Relaxed structures from a DFT study of Y on Ga's site in GaP (F-43m)

They can include metastable forms and reference structures, such as a clean host or a free molecule. Learned potentials proposed many of the starting structures, and made any amorphous part.

A periodic cell (Ga26P27Y), relaxed in r2SCAN:
54
Lattice="-8.178 0 8.178 0 8.178 8.178 -8.178 8.178 0" pbc="T T T"
Ga -5.458 2.747 2.722
Ga -2.774 0.032 2.764
Ga -8.187 5.411 2.787
P -4.092 4.107 4.086
P -6.822 6.832 4.085
P -9.545 9.557 4.086
Ga -5.413 0.031 5.405
Ga -2.729 2.743 5.448
Ga -5.459 5.471 5.448
Ga -8.177 2.74 5.453
Ga -10.902 5.461 5.453
Ga -8.185 8.195 5.451
P -6.815 4.106 6.811
P -9.542 6.827 6.814
P -4.095 6.825 6.817
P -12.268 9.557 6.81
P -6.817 9.555 6.813
P -9.543 12.285 6.813
Ga -10.905 2.741 8.179
Ga -5.442 2.756 8.168
Ga -13.57 5.411 8.172
Ga -2.789 5.413 8.174
Ga -8.178 5.467 8.177
Ga -10.904 8.195 8.171
Ga -5.455 8.193 8.179
Ga -8.182 10.917 8.174
Y -8.124 16.131 8.231
P -9.544 4.106 9.541
P -12.268 6.831 9.535
P -6.813 6.826 9.542
P -9.542 9.555 9.54
P -4.096 9.559 9.541
P -12.288 12.25 9.54
P -6.822 12.287 9.535
P -14.895 9.676 9.635
P -9.762 14.803 9.748
Ga -8.185 2.755 10.912
Ga -10.906 5.471 10.899
Ga -5.455 5.46 10.901
Ga -13.605 8.209 10.928
Ga -8.175 8.193 10.9
Ga -10.907 10.912 10.905
P -14.993 12.249 12.246
P -9.537 6.826 12.263
P -12.254 9.548 12.28
P -6.815 9.557 12.263
P -9.542 12.243 12.296
P -12.267 15.006 12.267
Ga -8.18 5.413 13.567
Ga -10.907 8.198 13.628
Ga -13.628 10.912 13.628
P -14.784 14.802 14.774
P -9.595 9.625 14.942
P -12.238 12.245 14.992

A periodic cell (Ga26P27Y, charge +2), relaxed in r2SCAN:
54
Lattice="-8.178 0 8.178 0 8.178 8.178 -8.178 8.178 0" pbc="T T T"
Ga -5.477 2.894 2.7
Ga -2.849 0.271 2.845
Ga -8.232 5.457 2.893
P -4.088 4.189 4.09
P -6.827 6.854 4.127
P -9.536 9.634 4.164
Ga -5.332 0.277 5.335
Ga -8.186 2.65 5.535
Ga -2.699 2.896 5.477
Ga -10.86 5.434 5.497
Ga -5.486 5.474 5.484
Ga -8.188 8.216 5.485
P -6.826 4.065 6.828
P -9.529 6.827 6.829
P -4.13 6.858 6.823
P -12.189 9.639 6.824
P -6.831 9.601 6.827
P -9.487 12.456 6.869
Ga -13.462 5.457 8.126
Ga -10.821 2.651 8.172
Ga -5.529 2.657 8.188
Ga -8.178 5.442 8.178
Ga -2.893 5.466 8.23
Ga -10.87 8.217 8.171
Ga -5.489 8.218 8.183
Ga -8.179 10.985 8.176
Y -8.169 15.487 8.185
P -9.528 4.065 9.53
P -6.827 6.828 9.529
P -12.227 6.854 9.531
P -15.063 9.396 9.467
P -9.526 9.602 9.526
P -4.166 9.635 9.532
P -6.867 12.45 9.488
P -12.34 12.181 9.551
P -9.99 14.833 9.991
Ga -8.17 2.653 10.824
Ga -5.496 5.437 10.86
Ga -10.871 5.474 10.872
Ga -13.64 8.201 10.893
Ga -8.171 8.218 10.868
Ga -10.921 10.895 10.922
P -9.53 6.857 12.228
P -6.822 9.636 12.192
P -14.984 12.177 12.191
P -12.266 9.508 12.267
P -9.548 12.177 12.345
P -12.268 14.924 12.272
Ga -8.123 5.463 13.462
Ga -10.891 8.204 13.643
Ga -13.613 10.894 13.612
P -14.539 14.832 14.541
P -12.189 12.175 14.986
P -9.462 9.387 15.074

A periodic cell (Ga26P27Y, charge -2), relaxed in r2SCAN:
54
Lattice="-8.178 0 8.178 0 8.178 8.178 -8.178 8.178 0" pbc="T T T"
Ga -0.16 2.645 2.75
P -4.096 4.094 4.085
P -6.823 6.82 4.064
P -9.64 9.498 4.109
Ga -8.215 8.159 5.431
Ga -5.438 5.485 5.452
Ga -10.918 10.88 5.45
Ga -8.149 13.62 5.482
P -12.263 9.495 6.731
P -6.799 4.099 6.777
P -9.564 6.78 6.791
P -4.052 6.823 6.83
P -6.836 9.521 6.794
P -9.556 12.271 6.802
Ga -5.397 2.679 8.039
Ga -10.925 8.156 8.145
Ga -8.194 5.422 8.165
Ga -5.455 8.174 8.169
Ga -8.201 10.898 8.155
Ga -10.856 13.635 8.211
Y -15.871 8.57 8.653
P -12.29 6.812 9.532
P -6.83 6.795 9.525
P -9.56 9.521 9.521
P -4.094 9.54 9.533
P -12.256 12.257 9.451
P -6.834 12.266 9.523
P -9.543 15.012 9.53
P -9.585 4.101 9.553
P -14.432 10.15 10.09
Ga -10.903 5.479 10.916
Ga -8.187 8.172 10.901
Ga -10.937 10.902 10.877
Ga -5.465 10.903 10.892
Ga -13.679 13.526 10.86
Ga -8.226 13.635 10.871
Ga -10.932 16.283 10.879
Ga -13.537 8.183 10.989
P -9.553 12.267 12.239
P -12.326 14.944 12.212
P -9.527 6.821 12.3
P -6.823 9.54 12.263
P -15.097 12.237 12.255
P -12.179 9.516 12.353
Ga -13.664 10.903 13.587
Ga -8.204 10.926 13.615
Ga -10.944 13.615 13.591
Ga -13.662 16.279 13.604
Ga -10.803 8.212 13.727
P -9.489 9.62 15.043
P -12.298 12.261 14.977
P -15.011 14.993 14.981
Ga -10.918 10.924 16.328
Ga -13.665 13.63 16.306

A periodic cell (Ga26P27Y, charge -2, atomic moments summing to 0.9 μB), relaxed in r2SCAN:
54
Lattice="-8.178 0 8.178 0 8.178 8.178 -8.178 8.178 0" pbc="T T T"
Ga -5.493 8.08 2.673
Ga -0.105 2.754 2.797
P -4.091 4.094 4.083
P -6.84 6.792 4.106
P -9.595 9.51 4.093
Ga -8.194 8.163 5.448
Ga -5.448 5.468 5.457
Ga -10.91 10.89 5.451
P -6.818 4.083 6.781
P -9.561 6.78 6.792
P -4.064 6.824 6.816
P -12.264 9.51 6.764
P -6.827 9.536 6.803
P -9.544 12.284 6.809
Ga -5.408 2.729 8.083
Ga -8.186 5.423 8.164
Ga -10.902 8.16 8.157
Ga -5.455 8.172 8.168
Ga -8.182 10.917 8.169
Ga -10.866 13.657 8.197
Y -15.914 8.556 8.657
P -9.57 4.081 9.536
P -12.238 6.788 9.516
P -6.823 6.79 9.529
P -9.547 9.534 9.525
P -4.095 9.542 9.533
P -12.238 12.275 9.465
P -6.822 12.293 9.529
P -9.566 14.994 9.566
P -14.47 10.166 10.094
Ga -10.894 5.466 10.903
Ga -8.182 8.171 10.899
Ga -10.959 10.877 10.888
Ga -5.468 10.91 10.888
Ga -13.659 13.546 10.878
Ga -8.221 13.639 10.89
Ga -10.94 16.303 10.894
P -9.564 12.236 12.239
P -12.305 14.955 12.234
P -9.531 6.819 12.289
P -12.269 9.458 12.258
P -6.823 9.542 12.263
P -15.066 12.286 12.313
Ga -13.639 10.875 13.57
Ga -8.225 10.897 13.622
Ga -10.933 13.59 13.597
Ga -13.646 16.303 13.605
Ga -10.864 8.223 13.655
Ga -16.329 13.674 13.685
P -9.519 9.555 15.006
P -12.285 12.233 14.966
P -14.971 15.012 14.998
Ga -10.907 10.892 16.306
Ga -13.632 13.641 16.307

A periodic cell (Ga26P27Y, charge -4), relaxed in r2SCAN:
54
Lattice="-8.178 0 8.178 0 8.178 8.178 -8.178 8.178 0" pbc="T T T"
Ga -2.841 2.715 0.143
P -6.809 6.808 4.035
P -4.086 4.1 4.068
P -9.528 9.527 4.08
Ga -7.989 2.604 5.413
Ga -8.161 8.143 5.436
Ga -10.894 10.904 5.446
Ga -5.464 5.461 5.453
Ga -2.419 8.056 5.761
P -6.755 4.048 6.808
P -9.516 6.758 6.818
P -4.128 6.772 6.83
P -12.26 9.53 6.807
P -6.805 9.515 6.82
P -9.533 12.306 6.799
Ga -8.17 5.348 8.166
Ga -5.467 8.111 8.19
Ga -10.897 8.151 8.17
Ga -13.598 10.894 8.246
Ga -8.178 10.916 8.163
Ga -10.891 13.67 8.229
P -9.502 15.095 9.438
P -12.3 6.819 9.523
P -9.517 9.518 9.537
P -6.819 12.307 9.508
P -9.537 4.045 9.583
P -6.788 6.716 9.551
P -4.13 9.478 9.602
P -14.935 9.555 9.587
P -12.184 12.221 9.582
Ga -8.243 13.687 10.799
Ga -10.886 5.475 10.88
Ga -8.14 8.12 10.874
Ga -13.568 8.252 10.949
Ga -16.27 10.895 10.927
Ga -5.449 10.906 10.856
Ga -13.563 13.564 10.946
Ga -10.877 16.264 10.898
Ga -10.852 10.851 11.006
P -9.508 6.792 12.215
P -6.705 9.491 12.171
P -9.378 12.241 12.229
P -14.94 12.237 12.332
P -12.186 14.909 12.324
P -12.136 9.424 12.389
Ga -16.287 13.691 13.632
Ga -13.614 16.276 13.62
Ga -13.525 10.852 13.659
Ga -10.824 13.434 13.676
P -10.132 10.441 14.43
P -15.102 15.149 15.003
P -12.338 12.303 15.106
Y -8.676 8.934 15.882
Ga -13.752 13.741 16.265

A periodic cell (Ga26P27Y, charge -3, atomic moments summing to 0.5 μB), relaxed in r2SCAN:
54
Lattice="-8.178 0 8.178 0 8.178 8.178 -8.178 8.178 0" pbc="T T T"
Ga -2.787 2.756 0.108
P -6.809 6.806 4.046
P -4.089 4.088 4.077
P -9.529 9.527 4.091
Ga -8.046 2.762 5.372
Ga -8.157 8.148 5.444
Ga -5.46 5.457 5.453
Ga -10.89 10.906 5.455
Ga -2.426 8.008 5.743
P -6.753 4.053 6.83
P -9.51 6.766 6.825
P -4.142 6.771 6.839
P -12.25 9.526 6.817
P -6.805 9.526 6.819
P -9.533 12.305 6.805
Ga -8.156 5.384 8.187
Ga -10.888 8.149 8.18
Ga -5.466 8.135 8.189
Ga -8.18 10.917 8.164
Ga -10.909 13.652 8.22
Ga -13.59 10.877 8.252
P -12.29 6.808 9.529
P -9.52 9.525 9.541
P -6.825 12.305 9.515
P -9.551 15.079 9.456
P -9.514 4.053 9.588
P -6.782 6.752 9.56
P -14.928 9.531 9.592
P -4.117 9.51 9.582
P -12.204 12.217 9.585
Ga -8.227 13.714 10.789
Ga -10.89 5.458 10.883
Ga -8.152 8.135 10.882
Ga -16.273 10.876 10.929
Ga -5.466 10.902 10.878
Ga -13.576 13.573 10.937
Ga -10.891 16.298 10.908
Ga -13.562 8.229 10.957
Ga -10.869 10.843 10.998
P -9.501 6.772 12.205
P -6.755 9.508 12.229
P -9.434 12.304 12.192
P -14.93 12.216 12.309
P -12.21 14.942 12.309
P -12.13 9.405 12.39
Ga -16.294 13.648 13.606
Ga -13.609 16.294 13.633
Ga -13.524 10.842 13.65
Ga -10.843 13.5 13.666
P -10.096 10.366 14.41
P -15.059 15.073 14.971
P -12.318 12.304 15.079
Y -8.613 8.811 15.896
Ga -13.722 13.709 16.292

A periodic cell (Ga26P27Y, charge -3, atomic moments summing to 1.4 μB), relaxed in r2SCAN:
54
Lattice="-8.178 0 8.178 0 8.178 8.178 -8.178 8.178 0" pbc="T T T"
Ga -2.674 2.67 0.115
P -4.078 4.103 4.086
P -6.8 6.83 4.055
P -9.519 9.547 4.087
Ga -8.156 8.174 5.448
Ga -8.046 2.677 5.478
Ga -10.849 5.359 5.492
Ga -5.453 5.472 5.461
Ga -2.693 8.071 5.472
Ga -10.881 10.918 5.461
P -6.761 4.104 6.836
P -9.513 6.8 6.829
P -4.093 6.782 6.843
P -12.252 9.545 6.82
P -6.789 9.535 6.831
P -9.517 12.291 6.819
Ga -8.143 5.446 8.201
Ga -10.895 8.173 8.188
Ga -5.432 8.158 8.199
Ga -13.614 10.894 8.238
Ga -8.156 10.921 8.188
Ga -10.869 13.641 8.235
P -12.286 6.828 9.541
P -15.04 9.549 9.478
P -6.798 12.3 9.541
P -9.529 15.028 9.531
P -9.505 4.106 9.581
P -6.769 6.782 9.574
P -9.511 9.535 9.554
P -4.088 9.508 9.592
P -12.215 12.235 9.576
Ga -13.676 8.254 10.842
Ga -10.882 5.473 10.891
Ga -8.145 8.156 10.911
Ga -16.277 10.898 10.903
Ga -5.444 10.895 10.897
Ga -13.57 13.596 10.943
Ga -8.205 13.671 10.868
Ga -10.874 16.302 10.924
Ga -10.859 10.876 10.983
P -9.497 6.78 12.25
P -12.266 9.457 12.251
P -6.748 9.507 12.253
P -14.933 12.235 12.3
P -9.421 12.258 12.269
P -12.202 14.947 12.314
Ga -16.274 13.64 13.644
Ga -13.594 16.3 13.642
Ga -13.534 10.874 13.663
P -10.158 10.17 14.353
P -14.985 15.029 14.991
P -12.244 12.254 15.099
Y -8.691 8.617 15.828
Ga -13.647 13.667 16.31

A periodic cell (Ga26P27Y, charge +1, atomic moments summing to 0.7 μB), relaxed in r2SCAN:
54
Lattice="-8.178 0 8.178 0 8.178 8.178 -8.178 8.178 0" pbc="T T T"
Ga -5.466 2.809 2.713
Ga -2.809 0.141 2.797
Ga -8.203 5.423 2.837
P -4.095 4.146 4.082
P -6.827 6.846 4.099
P -9.544 9.596 4.115
Ga -5.379 0.141 5.372
Ga -8.185 2.688 5.504
Ga -2.723 2.812 5.453
Ga -10.891 5.461 5.466
Ga -5.475 5.473 5.461
Ga -8.194 8.207 5.462
P -6.823 4.09 6.817
P -9.537 6.827 6.818
P -4.116 6.845 6.813
P -12.238 9.598 6.813
P -6.826 9.572 6.816
P -9.527 12.352 6.828
Ga -10.854 2.69 8.172
Ga -5.474 2.726 8.176
Ga -13.519 5.424 8.156
Ga -2.835 5.439 8.178
Ga -8.179 5.456 8.177
Ga -10.892 8.207 8.162
Ga -5.473 8.206 8.182
Ga -8.188 10.944 8.168
Y -8.1 15.813 8.258
P -9.538 4.089 9.534
P -12.254 6.846 9.53
P -6.821 6.829 9.534
P -9.538 9.572 9.531
P -4.126 9.595 9.533
P -12.307 12.229 9.549
P -6.844 12.35 9.512
P -14.975 9.566 9.555
P -9.883 14.791 9.867
Ga -8.177 2.723 10.88
Ga -10.892 5.473 10.882
Ga -5.467 5.468 10.888
Ga -13.62 8.216 10.912
Ga -8.173 8.205 10.884
Ga -10.911 10.905 10.911
P -9.541 6.845 12.242
P -6.822 9.594 12.233
P -14.984 12.228 12.225
P -12.255 9.533 12.279
P -9.547 12.209 12.327
P -12.265 14.998 12.269
Ga -8.175 5.438 13.52
Ga -10.892 8.204 13.643
Ga -13.623 10.905 13.623
P -14.667 14.793 14.653
P -9.501 9.482 15.036
P -12.208 12.21 14.987

A periodic cell (Ga26P27Y, charge +1, net moment 1 μB), relaxed in HSE06:
54
Lattice="-8.178 0 8.178 0 8.178 8.178 -8.178 8.178 0" pbc="T T T"
Ga -5.47 2.81 2.709
Ga -2.812 0.149 2.803
Ga -8.198 5.416 2.84
P -4.094 4.135 4.084
P -6.824 6.849 4.094
P -9.534 9.598 4.119
Ga -5.373 0.149 5.368
Ga -8.18 2.692 5.505
Ga -2.719 2.807 5.457
Ga -10.886 5.465 5.471
Ga -5.468 5.475 5.453
Ga -8.188 8.204 5.462
P -6.819 4.1 6.814
P -9.535 6.833 6.822
P -4.111 6.845 6.811
P -12.234 9.599 6.821
P -6.826 9.572 6.817
P -9.522 12.347 6.832
Ga -10.854 2.694 8.178
Ga -5.481 2.725 8.175
Ga -13.516 5.417 8.16
Ga -2.837 5.43 8.176
Ga -8.18 5.459 8.176
Ga -10.893 8.205 8.169
Ga -5.473 8.202 8.178
Ga -8.184 10.94 8.172
Y -8.112 15.805 8.246
P -9.541 4.101 9.537
P -12.26 6.848 9.533
P -6.825 6.832 9.531
P -14.989 9.552 9.54
P -9.537 9.572 9.531
P -4.131 9.596 9.53
P -6.846 12.352 9.511
P -12.314 12.228 9.554
P -9.886 14.789 9.872
Ga -8.178 2.723 10.871
Ga -10.901 5.475 10.889
Ga -5.471 5.471 10.884
Ga -13.62 8.221 10.912
Ga -8.177 8.202 10.885
Ga -10.909 10.906 10.908
P -9.543 6.845 12.247
P -6.826 9.595 12.227
P -14.98 12.227 12.219
P -12.254 9.541 12.28
P -9.552 12.209 12.331
P -12.266 14.988 12.268
Ga -8.176 5.43 13.519
Ga -10.889 8.21 13.646
Ga -13.626 10.906 13.625
P -14.661 14.791 14.651
P -9.494 9.485 15.045
P -12.205 12.21 14.982

A periodic cell (Ga26P27Y), relaxed in HSE06:
54
Lattice="-8.178 0 8.178 0 8.178 8.178 -8.178 8.178 0" pbc="T T T"
Ga -5.457 2.747 2.722
Ga -2.772 0.029 2.764
Ga -8.186 5.411 2.784
P -4.092 4.107 4.086
P -6.82 6.832 4.083
P -9.544 9.557 4.088
Ga -5.413 0.029 5.407
Ga -2.728 2.744 5.448
Ga -5.457 5.471 5.448
Ga -8.185 8.192 5.45
Ga -8.178 2.738 5.455
Ga -10.902 5.46 5.455
P -6.814 4.106 6.81
P -9.542 6.826 6.814
P -4.091 6.828 6.813
P -6.818 9.548 6.815
P -12.266 9.557 6.811
P -9.541 12.283 6.815
Ga -10.902 2.738 8.181
Ga -5.441 2.756 8.168
Ga -13.571 5.41 8.172
Ga -2.787 5.413 8.171
Ga -8.179 5.464 8.177
Ga -10.906 8.192 8.171
Ga -5.454 8.189 8.18
Ga -8.182 10.914 8.174
Y -8.13 16.154 8.225
P -9.545 4.106 9.542
P -12.271 6.831 9.537
P -6.816 6.824 9.54
P -9.54 9.548 9.538
P -4.096 9.558 9.541
P -12.285 12.252 9.542
P -6.822 12.286 9.534
P -14.897 9.671 9.634
P -9.746 14.817 9.731
Ga -8.185 2.756 10.913
Ga -10.907 5.472 10.9
Ga -5.456 5.461 10.899
Ga -13.605 8.208 10.928
Ga -8.176 8.189 10.902
Ga -10.902 10.909 10.902
P -14.991 12.252 12.248
P -9.542 6.829 12.267
P -12.257 9.552 12.277
P -6.816 9.557 12.262
P -9.543 12.245 12.295
P -12.267 15.001 12.267
Ga -8.182 5.414 13.57
Ga -10.91 8.204 13.625
Ga -13.632 10.909 13.632
P -14.8 14.816 14.79
P -9.594 9.621 14.943
P -12.239 12.244 14.992

A periodic cell (Ga26P27Y, charge +2), relaxed in HSE06:
54
Lattice="-8.178 0 8.178 0 8.178 8.178 -8.178 8.178 0" pbc="T T T"
Ga -5.486 2.903 2.692
Ga -2.853 0.29 2.848
Ga -8.228 5.451 2.899
P -4.088 4.173 4.09
P -6.823 6.859 4.124
P -9.531 9.641 4.175
Ga -5.328 0.294 5.331
Ga -8.182 2.649 5.539
Ga -2.689 2.905 5.488
Ga -10.855 5.435 5.503
Ga -5.478 5.472 5.476
Ga -8.187 8.212 5.487
P -6.822 4.074 6.822
P -9.524 6.827 6.832
P -4.128 6.861 6.821
P -12.178 9.645 6.829
P -6.831 9.597 6.827
P -9.475 12.463 6.878
Ga -13.456 5.452 8.131
Ga -10.818 2.649 8.175
Ga -5.535 2.656 8.182
Ga -8.178 5.437 8.178
Ga -2.897 5.458 8.227
Ga -10.867 8.212 8.171
Ga -5.491 8.213 8.182
Ga -8.18 10.977 8.177
Y -8.168 15.482 8.185
P -15.083 9.387 9.446
P -9.533 4.072 9.535
P -6.831 6.827 9.524
P -12.229 6.86 9.535
P -9.527 9.597 9.527
P -4.178 9.642 9.528
P -6.877 12.457 9.479
P -12.346 12.176 9.555
P -10.001 14.832 10.004
Ga -8.173 2.651 10.819
Ga -5.502 5.436 10.854
Ga -10.878 5.473 10.879
Ga -13.646 8.209 10.886
Ga -8.171 8.212 10.866
Ga -10.919 10.891 10.919
P -9.534 6.862 12.23
P -6.827 9.641 12.181
P -14.98 12.174 12.186
P -12.265 9.511 12.268
P -9.554 12.174 12.35
P -12.269 14.915 12.27
Ga -8.126 5.458 13.456
Ga -13.615 10.89 13.614
Ga -10.885 8.209 13.651
P -14.526 14.829 14.53
P -12.186 12.172 14.98
P -9.443 9.38 15.093

A periodic cell (Ga26P27Y, charge -2), relaxed in HSE06:
54
Lattice="-8.178 0 8.178 0 8.178 8.178 -8.178 8.178 0" pbc="T T T"
Ga -0.158 2.644 2.754
P -4.09 4.098 4.091
P -6.829 6.822 4.06
P -9.638 9.491 4.108
Ga -5.445 5.486 5.449
Ga -8.212 8.163 5.436
Ga -10.916 10.875 5.454
Ga -8.151 13.62 5.485
P -12.264 9.484 6.733
P -6.801 4.1 6.781
P -9.557 6.781 6.798
P -4.056 6.821 6.827
P -6.832 9.524 6.799
P -9.556 12.267 6.803
Ga -5.387 2.684 8.04
Ga -10.918 8.159 8.149
Ga -8.19 5.42 8.172
Ga -5.454 8.172 8.17
Ga -8.198 10.899 8.158
Ga -10.853 13.639 8.207
Y -15.881 8.589 8.642
P -12.293 6.811 9.524
P -6.826 6.796 9.528
P -9.555 9.524 9.525
P -4.094 9.539 9.537
P -12.255 12.261 9.452
P -6.833 12.269 9.525
P -9.525 15.026 9.508
P -9.583 4.1 9.552
P -14.437 10.139 10.08
Ga -10.906 5.482 10.911
Ga -8.186 8.169 10.901
Ga -10.938 10.902 10.875
Ga -5.46 10.909 10.896
Ga -13.68 13.522 10.861
Ga -8.233 13.636 10.87
Ga -10.925 16.277 10.874
Ga -13.538 8.18 10.985
P -9.557 12.263 12.243
P -12.329 14.943 12.213
P -9.529 6.818 12.299
P -12.183 9.523 12.35
P -6.821 9.54 12.26
P -15.097 12.237 12.252
Ga -13.667 10.902 13.586
Ga -8.202 10.921 13.617
Ga -10.939 13.619 13.595
Ga -13.673 16.274 13.612
Ga -10.811 8.21 13.72
P -9.489 9.607 15.043
P -12.295 12.257 14.971
P -15.036 15.005 15.001
Ga -10.917 10.919 16.329
Ga -13.666 13.629 16.299

A periodic cell (Ga26P27Y, charge -4), relaxed in HSE06:
54
Lattice="-8.178 0 8.178 0 8.178 8.178 -8.178 8.178 0" pbc="T T T"
Ga -2.846 2.718 0.147
P -6.815 6.806 4.041
P -4.09 4.101 4.066
P -9.535 9.527 4.085
Ga -7.986 2.599 5.412
Ga -2.713 2.739 5.443
Ga -8.167 8.144 5.441
Ga -5.465 5.459 5.454
Ga -2.414 8.044 5.766
P -6.756 4.047 6.806
P -9.522 6.762 6.82
P -4.135 6.775 6.832
P -12.254 9.534 6.798
P -6.81 9.518 6.822
P -9.534 12.313 6.804
Ga -8.173 5.349 8.159
Ga -5.466 8.12 8.189
Ga -10.901 8.151 8.169
Ga -13.59 10.898 8.241
Ga -8.176 10.924 8.161
Ga -10.897 13.668 8.23
P -9.487 15.094 9.416
P -6.795 6.724 9.54
P -12.298 6.814 9.527
P -9.515 9.519 9.526
P -6.812 12.309 9.505
P -9.537 4.048 9.582
P -4.124 9.468 9.612
P -14.94 9.557 9.58
P -12.187 12.219 9.601
Ga -8.242 13.688 10.795
Ga -10.882 5.472 10.884
Ga -8.136 8.13 10.867
Ga -13.574 8.247 10.948
Ga -16.275 10.898 10.933
Ga -5.448 10.901 10.856
Ga -13.569 13.58 10.944
Ga -10.862 16.253 10.895
Ga -10.844 10.842 11.011
P -9.504 6.802 12.207
P -6.693 9.479 12.177
P -9.374 12.242 12.233
P -14.926 12.234 12.329
P -12.18 14.913 12.328
P -12.131 9.409 12.39
Ga -8.117 5.507 13.623
Ga -13.618 16.265 13.635
Ga -13.519 10.843 13.66
Ga -10.822 13.435 13.68
P -10.136 10.433 14.431
P -15.13 15.151 15.01
P -12.341 12.305 15.107
Y -8.684 8.936 15.882
Ga -13.756 13.749 16.262

A periodic cell (Ga26P27Y, charge -3, net moment 1 μB), relaxed in HSE06:
54
Lattice="-8.178 0 8.178 0 8.178 8.178 -8.178 8.178 0" pbc="T T T"
Ga -2.784 2.763 0.106
P -6.815 6.808 4.047
P -4.088 4.093 4.075
P -9.53 9.529 4.086
Ga -8.048 2.773 5.371
Ga -8.161 8.155 5.445
Ga -5.465 5.455 5.451
Ga -10.888 10.91 5.45
Ga -2.413 7.984 5.758
P -6.749 4.055 6.833
P -9.513 6.778 6.827
P -4.147 6.766 6.842
P -12.251 9.53 6.811
P -6.808 9.531 6.822
P -9.54 12.311 6.802
Ga -8.161 5.386 8.181
Ga -5.465 8.139 8.186
Ga -10.895 8.153 8.182
Ga -8.181 10.928 8.159
Ga -10.907 13.655 8.224
Ga -13.589 10.877 8.255
P -9.534 15.091 9.44
P -12.294 6.808 9.53
P -9.516 9.53 9.531
P -6.82 12.3 9.522
P -9.51 4.054 9.59
P -6.788 6.756 9.552
P -14.94 9.52 9.58
P -4.105 9.504 9.58
P -12.203 12.218 9.598
Ga -8.23 13.716 10.786
Ga -10.889 5.458 10.878
Ga -8.154 8.14 10.878
Ga -16.267 10.877 10.929
Ga -5.458 10.894 10.881
Ga -13.583 13.579 10.937
Ga -10.882 16.288 10.904
Ga -13.568 8.231 10.956
Ga -10.87 10.83 11.002
P -9.498 6.773 12.2
P -6.757 9.503 12.238
P -9.443 12.306 12.192
P -14.924 12.218 12.316
P -12.205 14.935 12.311
P -12.121 9.383 12.396
Ga -13.518 10.83 13.645
Ga -16.295 13.653 13.612
Ga -13.608 16.287 13.637
Ga -10.844 13.504 13.674
P -10.095 10.347 14.409
P -15.071 15.086 14.984
P -12.323 12.301 15.075
Y -8.614 8.81 15.893
Ga -13.727 13.711 16.292

A periodic cell (Ga26P27Y, charge +1, net moment 1 μB), relaxed in DD-RSH-CAM:
54
Lattice="-8.178 0 8.178 0 8.178 8.178 -8.178 8.178 0" pbc="T T T"
Ga -5.474 2.816 2.705
Ga -2.812 0.157 2.802
Ga -8.199 5.416 2.844
P -4.094 4.135 4.084
P -6.822 6.852 4.091
P -9.532 9.601 4.121
Ga -5.374 0.157 5.368
Ga -8.182 2.684 5.513
Ga -2.715 2.811 5.46
Ga -10.887 5.466 5.469
Ga -5.469 5.475 5.452
Ga -8.187 8.203 5.463
P -6.82 4.1 6.812
P -9.535 6.833 6.822
P -4.111 6.849 6.808
P -12.231 9.602 6.824
P -6.826 9.573 6.817
P -9.519 12.354 6.835
Ga -10.845 2.687 8.176
Ga -5.487 2.72 8.175
Ga -13.513 5.416 8.16
Ga -2.839 5.432 8.174
Ga -8.18 5.457 8.176
Ga -10.892 8.204 8.17
Ga -5.473 8.202 8.178
Ga -8.184 10.941 8.172
Y -8.11 15.784 8.247
P -9.542 4.1 9.537
P -6.825 6.831 9.531
P -12.262 6.851 9.535
P -15.007 9.535 9.522
P -9.537 9.572 9.531
P -4.135 9.601 9.526
P -6.85 12.361 9.507
P -12.316 12.227 9.553
P -9.886 14.791 9.872
Ga -8.178 2.718 10.865
Ga -10.902 5.475 10.888
Ga -5.47 5.473 10.886
Ga -13.624 8.227 10.908
Ga -8.177 8.201 10.884
Ga -10.909 10.906 10.909
P -9.546 6.849 12.247
P -6.829 9.6 12.224
P -14.981 12.226 12.216
P -12.252 9.54 12.282
P -9.552 12.205 12.335
P -12.266 14.994 12.268
Ga -8.178 5.432 13.517
Ga -13.626 10.907 13.624
Ga -10.882 8.215 13.652
P -14.661 14.793 14.651
P -12.2 12.206 14.982
P -9.473 9.463 15.067

A periodic cell (Ga26P27Y), relaxed in DD-RSH-CAM:
54
Lattice="-8.178 0 8.178 0 8.178 8.178 -8.178 8.178 0" pbc="T T T"
Ga -5.459 2.749 2.721
Ga -2.772 0.033 2.764
Ga -8.187 5.41 2.786
P -4.092 4.107 4.086
P -6.82 6.833 4.082
P -9.543 9.558 4.088
Ga -5.414 0.033 5.406
Ga -2.727 2.746 5.449
Ga -5.457 5.473 5.447
Ga -8.185 8.191 5.45
Ga -8.177 2.735 5.459
Ga -10.902 5.461 5.455
Ga -5.454 10.909 5.454
P -6.814 4.108 6.809
P -9.541 6.827 6.815
P -4.091 6.83 6.812
P -6.819 9.549 6.816
P -12.265 9.558 6.811
P -9.54 12.285 6.815
Ga -10.899 2.736 8.182
Ga -5.444 2.755 8.166
Ga -13.57 5.41 8.171
Ga -2.789 5.413 8.17
Ga -8.179 5.464 8.177
Ga -10.906 8.191 8.171
Ga -5.454 8.189 8.18
Ga -8.182 10.914 8.174
Y -8.126 16.139 8.229
P -9.546 4.108 9.542
P -12.273 6.833 9.537
P -6.816 6.825 9.54
P -9.54 9.549 9.538
P -4.097 9.56 9.54
P -12.288 12.251 9.543
P -6.824 12.289 9.533
P -14.904 9.665 9.626
P -9.747 14.817 9.731
Ga -8.187 2.754 10.91
Ga -10.908 5.473 10.901
Ga -5.456 5.462 10.899
Ga -13.607 8.21 10.926
Ga -8.176 8.189 10.902
Ga -10.902 10.909 10.902
P -14.99 12.251 12.246
P -9.543 6.83 12.267
P -12.256 9.554 12.278
P -6.817 9.559 12.261
P -9.543 12.243 12.298
P -12.267 15.002 12.267
Ga -8.183 5.413 13.568
Ga -10.906 8.205 13.628
P -14.8 14.817 14.789
P -9.583 9.611 14.955
P -12.236 12.242 14.991
